Relaxed structures: PbGeO3

In PbGeO3, every Ge atom was replaced by Si or Sn. Each began in the structure of PbGeO3, and the atoms and the lattice relaxed within its symmetry.

PbSnO3 (R3c), relaxed in PBE (VASP) (doubtful: the cells may differ in a second way, such as a distortion that only some of them made, so their differences needn't come from the stated change):
{"group": "R3c", "cell": {"a": 5.86, "c": 14.33}, "sites": [["O", "18b", 0.1168, 0.3485, 0.4258], ["Pb", "6a", 0, 0, 0.1193], ["Sn", "6a", 0, 0, 0.3534]]}

PbSiO3 (R3m), held on the lattice of PbGeO3, relaxed in PBE (VASP):
{"group": "R3m", "cell": {"a": 5.506, "c": 6.746}, "sites": [["O", "9b", 0.1708, 0.3416, 0.5053], ["Pb", "3a", 0, 0, 0.2331], ["Si", "3a", 0, 0, 0.7509]]}
